Magnetic moments of V3TlO7 (P21/m)

The starting structure is that of PbTi3O7 (P21/m), with Ti replaced by V, and Pb replaced by Tl.

Method
VASP relaxed the atoms and the lattice in PBE+U, with PBE PAW potentials (O, V_pv, Tl_d), a 520 eV cutoff, Gaussian smearing of 0.05 eV, U = 3.25 eV on V d and 4×6×2 k-points along the computed cell's own vectors. r2SCAN was run once at that geometry, with no U, from the same starting spins. The spins are collinear and spin–orbit coupling is left out, so no moment has an orbital part. An atom's moment is the part within a sphere round it, so the atoms' moments needn't add up to the cell's. In a test, such moments on V to Ni lay typically 0.2 to 0.4 μB from measured ordered moments. In a test, a search of spin orders like the one below ended with antiparallel spins for three in four known antiferromagnets, and with parallel ones for seven in eight ferromagnets.

Computing times, on virtual CPUs of a shared server
Method | k-points | Work | Runs | Total CPU time
PBE+U (VASP) | 4×6×2 | 1 cell of 22 atoms, relaxed | 10 | 5.9 h
r2SCAN (VASP) | 4×6×2 | 1 cell of 22 atoms, fixed geometry | 1 | 70 min
A total includes any relaxation, mostly from another method's geometry, and further runs for band edges, spin states, other properties or references, whose cells and meshes can differ.

The PBE+U formation energy is against the pure elements, each relaxed by the same method but with no U on V. It includes the fitted corrections of Wang et al. (2021) that the Materials Project uses: −0.687 eV for each O and −1.700 eV for each V. In a test on known compounds, such values lay typically 0.05 eV per atom from measured enthalpies, and over 0.18 in one case of ten. It doesn't show whether the crystal is stable against other compounds.

Structure
The crystal is monoclinic (P21/m). Its 22-atom cell in JSON:
{"lattice_angstrom": [[6.799, 0.0, -0.0259], [0.0, 3.8514, 0.0], [-1.6096, 0.0, 10.5957]], "species": ["O", "O", "O", "O", "O", "O", "O", "O", "O", "O", "O", "O", "O", "O", "V", "V", "V", "V", "V", "V", "Tl", "Tl"], "fractional": [[0.4786, 0.75, 0.0721], [0.5214, 0.25, 0.9279], [0.7408, 0.75, 0.3834], [0.2592, 0.25, 0.6166], [0.3638, 0.75, 0.4872], [0.6362, 0.25, 0.5128], [0.8051, 0.75, 0.9443], [0.1949, 0.25, 0.0557], [0.9468, 0.75, 0.623], [0.0532, 0.25, 0.377], [0.5632, 0.75, 0.7245], [0.4368, 0.25, 0.2755], [0.2527, 0.75, 0.8206], [0.7473, 0.25, 0.1794], [0.5594, 0.75, 0.8973], [0.4406, 0.25, 0.1027], [0.6974, 0.75, 0.556], [0.3026, 0.25, 0.444], [0.2564, 0.75, 0.66], [0.7436, 0.25, 0.34], [0.0288, 0.75, 0.172], [0.9712, 0.25, 0.828]]}

Spin moments in μB, in the same order of atoms:
PBE+U: −0.01 −0.01 −0.01 −0.01 −0.02 −0.02 −0.02 −0.02 −0.10 −0.10 −0.04 −0.04 −0.09 −0.09 0.09 0.09 1.10 1.10 1.03 1.03 −0.01 −0.01
r2SCAN: −0.01 −0.01 −0.02 −0.02 −0.02 −0.02 −0.04 −0.04 −0.12 −0.12 −0.07 −0.07 −0.11 −0.11 0.23 0.23 1.09 1.09 0.98 0.98 −0.01 −0.01

Results
Property | Method and value
Net spin moment of the 22-atom cell | PBE+U gives 4.00 μB, r2SCAN gives 3.99 μB
Formation energy | PBE+U gives −2.193 eV/atom
Volume | PBE+U gives 12.60 Å³ per atom

In PBE+U the state given has parallel spins, and a gap at the computed k-points. Its spins started with sizes of 3 μB on V. The crystal was first relaxed from a start with parallel spins, and two other patterns of signs were then tried at that geometry. The first state is the one given. The nearest other had antiparallel spins that cancel, and lay 6 meV per atom of V above it. So small a difference leaves the true order open. The relaxation kept the symmetry of the atoms and their starting spins. Any distortions of under 0.02 Å were then averaged out.